Relaxed structures: TaNbO5

Biaxial strain was applied to TaNbO5 in the (001) plane. Positive strain is tensile. Indices refer to the conventional cell of the ordered crystal (P21/m). The atoms and the rest of the lattice relaxed, so that the only stress is the imposed one.

TaNbO5 (P21/m), -1.5% biaxial strain in the (001) plane, relaxed in PBE (VASP):
{"group": "P2_1/m", "cell": {"a": 3.813, "b": 7.637, "c": 6.832, "beta": 103.41}, "sites": [["Nb", "2e", 0.4007, 0.25, 0.2177], ["O", "2e", 0.1697, 0.75, 0.8802], ["O", "2e", 0.2286, 0.25, 0.8676], ["O", "2e", 0.4112, 0.75, 0.5005], ["O", "4f", 0.3157, 0.0036, 0.2126], ["Ta", "2e", 0.2986, 0.75, 0.2089]]}

TaNbO5 (P21/m), +1.5% biaxial strain in the (001) plane, relaxed in PBE (VASP):
{"group": "P2_1/m", "cell": {"a": 3.93, "b": 7.87, "c": 6.8, "beta": 106.66}, "sites": [["Nb", "2e", 0.3574, 0.25, 0.2138], ["O", "2e", 0.1831, 0.25, 0.8644], ["O", "2e", 0.185, 0.75, 0.8694], ["O", "2e", 0.4979, 0.75, 0.4977], ["O", "4f", 0.3494, 0.0016, 0.2016], ["Ta", "2e", 0.3486, 0.75, 0.1993]]}

TaNbO5 (P21/m), +3% biaxial strain in the (001) plane, relaxed in PBE (VASP):
{"group": "P2_1/m", "cell": {"a": 3.988, "b": 7.986, "c": 6.752, "beta": 106.95}, "sites": [["Nb", "2e", 0.3557, 0.25, 0.2102], ["O", "2e", 0.1821, 0.25, 0.8616], ["O", "2e", 0.1853, 0.75, 0.8689], ["O", "2e", 0.4981, 0.75, 0.499], ["O", "4f", 0.3482, 0.0016, 0.2006], ["Ta", "2e", 0.3475, 0.75, 0.1984]]}

TaNbO5 (P21/m), +3% biaxial strain in the (001) plane, other dimensions held, relaxed in PBE (VASP):
{"group": "P2_1/m", "cell": {"a": 3.987, "b": 7.986, "c": 6.839, "beta": 105.83}, "sites": [["Nb", "2e", 0.3632, 0.25, 0.2137], ["O", "2e", 0.188, 0.25, 0.8625], ["O", "2e", 0.1901, 0.75, 0.8727], ["O", "2e", 0.4902, 0.75, 0.4991], ["O", "4f", 0.3418, 0.0017, 0.2031], ["Ta", "2e", 0.3428, 0.75, 0.1996]]}
